Computed properties of Ag2CrI4 (P-42m)

Ag2CrI4 was built from Ag2MnI4 (P-42m) by replacing Mn by Cr.

Method
Structure relaxed by rVV10 in our DFT code. Relaxed separately: r2SCAN+rVV10 (our DFT code) and BEEF-vdW (VASP).

Computing times, on virtual CPUs of a shared AMD EPYC server
Method | k-points | One run
rVV10 (our DFT code) | 6×6×6 | 1.9 min on 1 CPU
BEEF-vdW (VASP) | 6×6×6 | not given
r2SCAN+rVV10 (our DFT code) | 6×6×6 | 84 s on 2 CPUs
HSE06 (VASP) | 3×3×4 | not given
PBEsol+DMFT (w2dynamics) | 6×6×6 | not given
One run is the wall time to compute the 7-atom cell from scratch, at fixed geometry with those k-points, plus any analysis of its bands, orbitals and charges, which differs between methods. DMFT's k-points and times are for primitive cells, which can have fewer atoms, and one run covers its bands and all the iterations of its loop.

The formation energy's elemental references include the I2 molecule. BEEF-vdW is a GGA with nonlocal correlation for dispersion forces, fitted with surface chemistry in mind. Bulk Ag2CrI4 was computed with parallel spins. At its relaxed geometry under rVV10, the lower of two antiparallel starts ends within 15 meV per magnetic atom, so the true order is left open. The geometry comes from the rVV10 functional, which tends to make lattice constants too large, by up to about 3%.

Structure
data_Ag2CrI4
_symmetry_space_group_name_H-M 'P-42m'
_symmetry_Int_Tables_number 111
_cell_length_a 6.35
_cell_length_b 6.35
_cell_length_c 6.139
_cell_angle_alpha 90
_cell_angle_beta 90
_cell_angle_gamma 90
loop_
_atom_site_label
_atom_site_fract_x
_atom_site_fract_y
_atom_site_fract_z
Cr1 0 0 0
Ag1 0 0.5 0
I1 0.2394 0.2394 0.2865

Properties
Formation energy (eV/atom): rVV10 gives −0.413, r2SCAN+rVV10 gives −0.511, BEEF-vdW gives −0.405
Spin moment per atom (μB): rVV10 gives 0.57, r2SCAN+rVV10 gives 0.57, BEEF-vdW gives 0.57
Volume per atom (Å³): rVV10 gives 35.36, r2SCAN+rVV10 gives 34.98, BEEF-vdW gives 41.31
Bulk modulus (GPa): rVV10 gives 14

It has no band gap in rVV10, and the states at the Fermi level are mainly Cr d and I p. The hybrid HSE06 in our DFT code has no result, as its electronic state failed the program's own checks. Dynamical mean-field theory (PBEsol+DMFT in w2dynamics; U = 5.7 eV and J = 0.7 eV on Cr d; a static U of 3 eV on I p) describes the paramagnet at 600 K. Such results depend on U and J, and a gap is typically 0.6 eV off. The paramagnet is an insulator, whose states are 42% Cr d just below the gap and 74% just above. It has a gap of about 0.7 eV and unscreened d moments of up to 4.0 μB.

Stability
At 0 K, rVV10 finds no imaginary vibration at the zone centre, though r2SCAN+rVV10 finds it unstable, with imaginary vibration at the zone centre (down to 537i cm⁻¹).